Relaxed structures: Ga4Al2AsSb5

In Ga4Al2AsSb5, every As atom was replaced by N or P. Each began in the structure of Ga4Al2AsSb5, and the atoms and the lattice relaxed within its symmetry.

Ga4Al2AsSb5 (P3m1), relaxed in LDA (VASP):
{"group": "P3m1", "cell": {"a": 4.254, "c": 20.837}, "sites": [["Al", "1a", 0, 0, 0.4994], ["Al", "1c", "2/3", "1/3", 0.3275], ["As", "1b", "1/3", "2/3", 0.0405], ["Ga", "1a", 0, 0, 0.0073], ["Ga", "1b", "1/3", "2/3", 0.1574], ["Ga", "1b", "1/3", "2/3", 0.6697], ["Ga", "1c", "2/3", "1/3", 0.8383], ["Sb", "1a", 0, 0, 0.3722], ["Sb", "1a", 0, 0, 0.8809], ["Sb", "1b", "1/3", "2/3", 0.5439], ["Sb", "1c", "2/3", "1/3", 0.2004], ["Sb", "1c", "2/3", "1/3", 0.7125]]}

Ga4Al2AsSb5 (P3m1), relaxed in r2SCAN+rVV10+SOC (our DFT code):
{"group": "P3m1", "cell": {"a": 4.281, "c": 20.954}, "sites": [["Al", "1a", 0, 0, 0.4993], ["Al", "1c", "2/3", "1/3", 0.3279], ["As", "1b", "1/3", "2/3", 0.0409], ["Ga", "1a", 0, 0, 0.0074], ["Ga", "1b", "1/3", "2/3", 0.1578], ["Ga", "1b", "1/3", "2/3", 0.6693], ["Ga", "1c", "2/3", "1/3", 0.8381], ["Sb", "1a", 0, 0, 0.3722], ["Sb", "1a", 0, 0, 0.8808], ["Sb", "1b", "1/3", "2/3", 0.5432], ["Sb", "1c", "2/3", "1/3", 0.201], ["Sb", "1c", "2/3", "1/3", 0.7121]]}

Ga4Al2AsSb5 (P3m1), relaxed in HSE06 (our DFT code):
{"group": "P3m1", "cell": {"a": 4.299, "c": 21.053}, "sites": [["Al", "1a", 0, 0, 0.4991], ["Al", "1c", "2/3", "1/3", 0.3285], ["As", "1b", "1/3", "2/3", 0.0415], ["Ga", "1a", 0, 0, 0.007], ["Ga", "1b", "1/3", "2/3", 0.1587], ["Ga", "1b", "1/3", "2/3", 0.6687], ["Ga", "1c", "2/3", "1/3", 0.8376], ["Sb", "1a", 0, 0, 0.3723], ["Sb", "1a", 0, 0, 0.8804], ["Sb", "1b", "1/3", "2/3", 0.5426], ["Sb", "1c", "2/3", "1/3", 0.2019], ["Sb", "1c", "2/3", "1/3", 0.7116]]}

Ga4Al2AsSb5 (P3m1), relaxed in r2SCAN0 (VASP):
{"group": "P3m1", "cell": {"a": 4.264, "c": 20.952}, "sites": [["Al", "1a", 0, 0, 0.4995], ["Al", "1c", "2/3", "1/3", 0.3283], ["As", "1b", "1/3", "2/3", 0.0416], ["Ga", "1a", 0, 0, 0.0062], ["Ga", "1b", "1/3", "2/3", 0.1584], ["Ga", "1b", "1/3", "2/3", 0.6692], ["Ga", "1c", "2/3", "1/3", 0.8374], ["Sb", "1a", 0, 0, 0.3726], ["Sb", "1a", 0, 0, 0.8802], ["Sb", "1b", "1/3", "2/3", 0.5434], ["Sb", "1c", "2/3", "1/3", 0.2015], ["Sb", "1c", "2/3", "1/3", 0.7119]]}

Ga4Al2AsSb5 (P3m1), relaxed in vdW-DF-cx (SIESTA):
{"group": "P3m1", "cell": {"a": 4.329, "c": 21.179}, "sites": [["Al", "1a", 0, 0, 0.4988], ["Al", "1c", "2/3", "1/3", 0.3286], ["As", "1b", "1/3", "2/3", 0.0415], ["Ga", "1a", 0, 0, 0.0076], ["Ga", "1b", "1/3", "2/3", 0.159], ["Ga", "1b", "1/3", "2/3", 0.6683], ["Ga", "1c", "2/3", "1/3", 0.8376], ["Sb", "1a", 0, 0, 0.3722], ["Sb", "1a", 0, 0, 0.8807], ["Sb", "1b", "1/3", "2/3", 0.5421], ["Sb", "1c", "2/3", "1/3", 0.2022], ["Sb", "1c", "2/3", "1/3", 0.7115]]}

Ga4Al2NSb5 (P3m1), unstable to distortion according to a learned potential, relaxed in PBEsol (our DFT code):
{"group": "P3m1", "cell": {"a": 4.185, "c": 20.527}, "sites": [["Al", "1a", 0, 0, 0.496], ["Al", "1c", "2/3", "1/3", 0.3178], ["Ga", "1a", 0, 0, 0.0235], ["Ga", "1b", "1/3", "2/3", 0.1369], ["Ga", "1b", "1/3", "2/3", 0.6723], ["Ga", "1c", "2/3", "1/3", 0.8475], ["N", "1b", "1/3", "2/3", 0.0438], ["Sb", "1a", 0, 0, 0.3667], ["Sb", "1a", 0, 0, 0.8933], ["Sb", "1b", "1/3", "2/3", 0.5441], ["Sb", "1c", "2/3", "1/3", 0.1891], ["Sb", "1c", "2/3", "1/3", 0.719]]}

Ga4Al2NSb5 (P3m1), unstable to distortion according to a learned potential, relaxed in HSE06 (our DFT code):
{"group": "P3m1", "cell": {"a": 4.206, "c": 20.529}, "sites": [["Al", "1a", 0, 0, 0.4961], ["Al", "1c", "2/3", "1/3", 0.3185], ["Ga", "1a", 0, 0, 0.0228], ["Ga", "1b", "1/3", "2/3", 0.1376], ["Ga", "1b", "1/3", "2/3", 0.6722], ["Ga", "1c", "2/3", "1/3", 0.8475], ["N", "1b", "1/3", "2/3", 0.0445], ["Sb", "1a", 0, 0, 0.3666], ["Sb", "1a", 0, 0, 0.8929], ["Sb", "1b", "1/3", "2/3", 0.5434], ["Sb", "1c", "2/3", "1/3", 0.1895], ["Sb", "1c", "2/3", "1/3", 0.7184]]}

Ga4Al2NSb5 (P3m1), unstable to distortion according to a learned potential, relaxed in vdW-DF-cx (SIESTA):
{"group": "P3m1", "cell": {"a": 4.231, "c": 20.722}, "sites": [["Al", "1a", 0, 0, 0.4956], ["Al", "1c", "2/3", "1/3", 0.3185], ["Ga", "1a", 0, 0, 0.0239], ["Ga", "1b", "1/3", "2/3", 0.138], ["Ga", "1b", "1/3", "2/3", 0.6714], ["Ga", "1c", "2/3", "1/3", 0.8472], ["N", "1b", "1/3", "2/3", 0.0443], ["Sb", "1a", 0, 0, 0.3666], ["Sb", "1a", 0, 0, 0.8931], ["Sb", "1b", "1/3", "2/3", 0.5429], ["Sb", "1c", "2/3", "1/3", 0.1901], ["Sb", "1c", "2/3", "1/3", 0.7183]]}

Ga4Al2PSb5 (P3m1), relaxed in r2SCAN (our DFT code):
{"group": "P3m1", "cell": {"a": 4.274, "c": 20.938}, "sites": [["Al", "1a", 0, 0, 0.4985], ["Al", "1c", "2/3", "1/3", 0.326], ["Ga", "1a", 0, 0, 0.0104], ["Ga", "1b", "1/3", "2/3", 0.1546], ["Ga", "1b", "1/3", "2/3", 0.6697], ["Ga", "1c", "2/3", "1/3", 0.8398], ["P", "1b", "1/3", "2/3", 0.0417], ["Sb", "1a", 0, 0, 0.371], ["Sb", "1a", 0, 0, 0.8832], ["Sb", "1b", "1/3", "2/3", 0.5431], ["Sb", "1c", "2/3", "1/3", 0.1988], ["Sb", "1c", "2/3", "1/3", 0.7133]]}

Ga4Al2PSb5 (P3m1), relaxed in PBEsol (our DFT code):
{"group": "P3m1", "cell": {"a": 4.259, "c": 20.876}, "sites": [["Al", "1a", 0, 0, 0.4984], ["Al", "1c", "2/3", "1/3", 0.3257], ["Ga", "1a", 0, 0, 0.0107], ["Ga", "1b", "1/3", "2/3", 0.1542], ["Ga", "1b", "1/3", "2/3", 0.6698], ["Ga", "1c", "2/3", "1/3", 0.84], ["P", "1b", "1/3", "2/3", 0.0413], ["Sb", "1a", 0, 0, 0.371], ["Sb", "1a", 0, 0, 0.8835], ["Sb", "1b", "1/3", "2/3", 0.5433], ["Sb", "1c", "2/3", "1/3", 0.1985], ["Sb", "1c", "2/3", "1/3", 0.7136]]}

Ga4Al2PSb5 (P3m1), relaxed in LDA (VASP):
{"group": "P3m1", "cell": {"a": 4.229, "c": 20.734}, "sites": [["Al", "1a", 0, 0, 0.4987], ["Al", "1c", "2/3", "1/3", 0.3253], ["Ga", "1a", 0, 0, 0.0105], ["Ga", "1b", "1/3", "2/3", 0.1537], ["Ga", "1b", "1/3", "2/3", 0.6704], ["Ga", "1c", "2/3", "1/3", 0.8402], ["P", "1b", "1/3", "2/3", 0.0409], ["Sb", "1a", 0, 0, 0.371], ["Sb", "1a", 0, 0, 0.8835], ["Sb", "1b", "1/3", "2/3", 0.5441], ["Sb", "1c", "2/3", "1/3", 0.1978], ["Sb", "1c", "2/3", "1/3", 0.7139]]}

Ga4Al2PSb5 (P3m1), relaxed in r2SCAN+rVV10+SOC (our DFT code):
{"group": "P3m1", "cell": {"a": 4.256, "c": 20.863}, "sites": [["Al", "1a", 0, 0, 0.4985], ["Al", "1c", "2/3", "1/3", 0.3258], ["Ga", "1a", 0, 0, 0.0106], ["Ga", "1b", "1/3", "2/3", 0.1543], ["Ga", "1b", "1/3", "2/3", 0.6698], ["Ga", "1c", "2/3", "1/3", 0.84], ["P", "1b", "1/3", "2/3", 0.0413], ["Sb", "1a", 0, 0, 0.371], ["Sb", "1a", 0, 0, 0.8834], ["Sb", "1b", "1/3", "2/3", 0.5433], ["Sb", "1c", "2/3", "1/3", 0.1985], ["Sb", "1c", "2/3", "1/3", 0.7135]]}

Ga4Al2PSb5 (P3m1), relaxed in HSE06 (our DFT code):
{"group": "P3m1", "cell": {"a": 4.275, "c": 20.945}, "sites": [["Al", "1a", 0, 0, 0.4984], ["Al", "1c", "2/3", "1/3", 0.3264], ["Ga", "1a", 0, 0, 0.0102], ["Ga", "1b", "1/3", "2/3", 0.1551], ["Ga", "1b", "1/3", "2/3", 0.6694], ["Ga", "1c", "2/3", "1/3", 0.8396], ["P", "1b", "1/3", "2/3", 0.0419], ["Sb", "1a", 0, 0, 0.3711], ["Sb", "1a", 0, 0, 0.883], ["Sb", "1b", "1/3", "2/3", 0.5427], ["Sb", "1c", "2/3", "1/3", 0.1993], ["Sb", "1c", "2/3", "1/3", 0.713]]}

Ga4Al2PSb5 (P3m1), relaxed in r2SCAN0 (VASP):
{"group": "P3m1", "cell": {"a": 4.242, "c": 20.843}, "sites": [["Al", "1a", 0, 0, 0.4987], ["Al", "1c", "2/3", "1/3", 0.3264], ["Ga", "1a", 0, 0, 0.0091], ["Ga", "1b", "1/3", "2/3", 0.1553], ["Ga", "1b", "1/3", "2/3", 0.6697], ["Ga", "1c", "2/3", "1/3", 0.8393], ["P", "1b", "1/3", "2/3", 0.0421], ["Sb", "1a", 0, 0, 0.3713], ["Sb", "1a", 0, 0, 0.8826], ["Sb", "1b", "1/3", "2/3", 0.5433], ["Sb", "1c", "2/3", "1/3", 0.1991], ["Sb", "1c", "2/3", "1/3", 0.713]]}

Ga4Al2PSb5 (P3m1), relaxed in vdW-DF-cx (SIESTA):
{"group": "P3m1", "cell": {"a": 4.302, "c": 21.069}, "sites": [["Al", "1a", 0, 0, 0.498], ["Al", "1c", "2/3", "1/3", 0.3262], ["Ga", "1a", 0, 0, 0.0109], ["Ga", "1b", "1/3", "2/3", 0.1551], ["Ga", "1b", "1/3", "2/3", 0.6691], ["Ga", "1c", "2/3", "1/3", 0.8398], ["P", "1b", "1/3", "2/3", 0.0416], ["Sb", "1a", 0, 0, 0.3708], ["Sb", "1a", 0, 0, 0.8835], ["Sb", "1b", "1/3", "2/3", 0.5423], ["Sb", "1c", "2/3", "1/3", 0.1993], ["Sb", "1c", "2/3", "1/3", 0.7132]]}
